Relaxed structures: LiNbO2

In LiNbO2, one Nb atom in 8 was replaced by Na, Sn or Sb. All runs used one cell of 32 atoms, in which the atoms and the lattice relaxed.

Na substituting for Nb in LiNbO2 (P63/mmc), 1 in 8, spin-polarized, relaxed in r2SCAN:
{"group": "P-6m2", "cell": {"a": 5.859, "c": 10.334}, "sites": [["Li", "2h", "1/3", "2/3", 0.2476], ["Li", "6n", 0.3279, 0.164, 0.2464], ["Na", "1a", 0, 0, 0], ["Nb", "1f", "2/3", "1/3", 0.5], ["Nb", "3j", 0.0135, 0.5067, 0], ["Nb", "3k", 0.1668, 0.3336, 0.5], ["O", "2g", 0, 0, 0.3725], ["O", "2i", "2/3", "1/3", 0.1238], ["O", "6n", 0.1762, 0.3525, 0.1251], ["O", "6n", 0.5002, 0.0005, 0.3736]]}

Na substituting for Nb in LiNbO2 (P63/mmc), 1 in 8, spin-polarized, relaxed in PBEsol:
{"group": "P-6m2", "cell": {"a": 5.839, "c": 10.292}, "sites": [["Li", "2h", "1/3", "2/3", 0.2478], ["Li", "6n", 0.3283, 0.1642, 0.2465], ["Na", "1a", 0, 0, 0], ["Nb", "1f", "2/3", "1/3", 0.5], ["Nb", "3j", 0.0131, 0.5066, 0], ["Nb", "3k", 0.1668, 0.3336, 0.5], ["O", "2g", 0, 0, 0.3728], ["O", "2i", "2/3", "1/3", 0.1235], ["O", "6n", 0.1765, 0.3531, 0.1252], ["O", "6n", 0.5003, 0.0005, 0.3739]]}

Na substituting for Nb in LiNbO2 (P63/mmc), 1 in 8, spin-polarized, relaxed in r2SCAN+rVV10:
{"group": "P-6m2", "cell": {"a": 5.845, "c": 10.279}, "sites": [["Li", "2h", "1/3", "2/3", 0.248], ["Li", "6n", 0.3276, 0.1638, 0.2464], ["Na", "1a", 0, 0, 0], ["Nb", "1f", "2/3", "1/3", 0.5], ["Nb", "3j", 0.0132, 0.5066, 0], ["Nb", "3k", 0.1668, 0.3336, 0.5], ["O", "2g", 0, 0, 0.3718], ["O", "2i", "2/3", "1/3", 0.1245], ["O", "6n", 0.176, 0.3519, 0.1257], ["O", "6n", 0.5002, 0.0005, 0.3729]]}

Sn substituting for Nb in LiNbO2 (P63/mmc), 1 in 8, spin-polarized, relaxed in r2SCAN:
{"group": "P-6m2", "cell": {"a": 5.842, "c": 10.49}, "sites": [["Li", "2h", "1/3", "2/3", 0.2512], ["Li", "6n", 0.3341, 0.1671, 0.25], ["Nb", "1f", "2/3", "1/3", 0.5], ["Nb", "3j", 0.0008, 0.5004, 0], ["Nb", "3k", 0.1666, 0.3332, 0.5], ["O", "2g", 0, 0, 0.3747], ["O", "2i", "2/3", "1/3", 0.1258], ["O", "6n", 0.1742, 0.3484, 0.132], ["O", "6n", 0.5004, 0.0007, 0.3751], ["Sn", "1a", 0, 0, 0]]}

Sn substituting for Nb in LiNbO2 (P63/mmc), 1 in 8, spin-polarized, relaxed in PBEsol:
{"group": "P-6m2", "cell": {"a": 5.836, "c": 10.46}, "sites": [["Li", "2h", "1/3", "2/3", 0.2525], ["Li", "6n", 0.3342, 0.1671, 0.2484], ["Nb", "1f", "2/3", "1/3", 0.5], ["Nb", "3j", 0.0033, 0.5017, 0], ["Nb", "3k", 0.1666, 0.3332, 0.5], ["O", "2g", 0, 0, 0.3754], ["O", "2i", "2/3", "1/3", 0.1245], ["O", "6n", 0.1792, 0.3584, 0.1333], ["O", "6n", 0.5005, 0.0011, 0.3763], ["Sn", "1a", 0, 0, 0]]}

Sn substituting for Nb in LiNbO2 (P63/mmc), 1 in 8, spin-polarized, relaxed in r2SCAN+rVV10:
{"group": "P-6m2", "cell": {"a": 5.828, "c": 10.435}, "sites": [["Li", "2h", "1/3", "2/3", 0.2515], ["Li", "6n", 0.334, 0.167, 0.25], ["Nb", "1f", "2/3", "1/3", 0.5], ["Nb", "3j", 0.0005, 0.5003, 0], ["Nb", "3k", 0.1666, 0.3332, 0.5], ["O", "2g", 0, 0, 0.374], ["O", "2i", "2/3", "1/3", 0.1266], ["O", "6n", 0.1739, 0.3479, 0.1327], ["O", "6n", 0.5004, 0.0007, 0.3744], ["Sn", "1a", 0, 0, 0]]}

Sb substituting for Nb in LiNbO2 (P63/mmc), 1 in 8, relaxed in r2SCAN:
{"group": "P-6m2", "cell": {"a": 5.863, "c": 10.5}, "sites": [["Li", "2h", "1/3", "2/3", 0.2526], ["Li", "6n", 0.3363, 0.1682, 0.2524], ["Nb", "1f", "2/3", "1/3", 0.5], ["Nb", "3j", 0.0054, 0.5027, 0], ["Nb", "3k", 0.1666, 0.3331, 0.5], ["O", "2g", 0, 0, 0.3737], ["O", "2i", "2/3", "1/3", 0.1235], ["O", "6n", 0.1817, 0.3633, 0.1327], ["O", "6n", 0.5007, 0.0014, 0.375], ["Sb", "1a", 0, 0, 0]]}

Sb substituting for Nb in LiNbO2 (P63/mmc), 1 in 8, relaxed in PBEsol:
{"group": "P-6m2", "cell": {"a": 5.848, "c": 10.451}, "sites": [["Li", "2h", "1/3", "2/3", 0.2532], ["Li", "6n", 0.3364, 0.1682, 0.2521], ["Nb", "1f", "2/3", "1/3", 0.5], ["Nb", "3j", 0.0053, 0.5026, 0], ["Nb", "3k", 0.1666, 0.3331, 0.5], ["O", "2g", 0, 0, 0.374], ["O", "2i", "2/3", "1/3", 0.1235], ["O", "6n", 0.1824, 0.3648, 0.1326], ["O", "6n", 0.5007, 0.0013, 0.3753], ["Sb", "1a", 0, 0, 0]]}

Sb substituting for Nb in LiNbO2 (P63/mmc), 1 in 8, relaxed in r2SCAN+rVV10:
{"group": "P-6m2", "cell": {"a": 5.848, "c": 10.444}, "sites": [["Li", "2h", "1/3", "2/3", 0.2532], ["Li", "6n", 0.336, 0.168, 0.2521], ["Nb", "1f", "2/3", "1/3", 0.5], ["Nb", "3j", 0.0051, 0.5026, 0], ["Nb", "3k", 0.1666, 0.3331, 0.5], ["O", "2g", 0, 0, 0.373], ["O", "2i", "2/3", "1/3", 0.1243], ["O", "6n", 0.1814, 0.3628, 0.1335], ["O", "6n", 0.5007, 0.0014, 0.3744], ["Sb", "1a", 0, 0, 0]]}
